Relaxed structures: CuIn2Al3O8

Biaxial strain was applied to CuIn2Al3O8 in the (001) plane. Positive strain is tensile. Indices refer to the conventional cell of the ordered crystal (Cm). The atoms and the rest of the lattice relaxed, so that the only stress is the imposed one.

CuIn2Al3O8 (Cm), -1.6% biaxial strain in the (001) plane, relaxed in PBE:
{"group": "Cm", "cell": {"a": 16.824, "b": 3.216, "c": 5.841, "beta": 95.26}, "sites": [["Al", "2a", 0.1807, 0, 0.3925], ["Al", "2a", 0.182, 0.5, 0.8971], ["Al", "2a", 0.321, 0.5, 0.6084], ["Cu", "2a", 0.3332, 0, 0.0854], ["In", "2a", 0.0013, 0.5, 0.5052], ["In", "2a", 0.0071, 0, 0.0084], ["O", "2a", 0.0702, 0, 0.3673], ["O", "2a", 0.071, 0.5, 0.8446], ["O", "2a", 0.1816, 0, 0.0722], ["O", "2a", 0.1864, 0.5, 0.5518], ["O", "2a", 0.2894, 0.5, 0.8912], ["O", "2a", 0.2979, 0, 0.4646], ["O", "2a", 0.4311, 0.5, 0.6535], ["O", "2a", 0.4473, 0, 0.158]]}
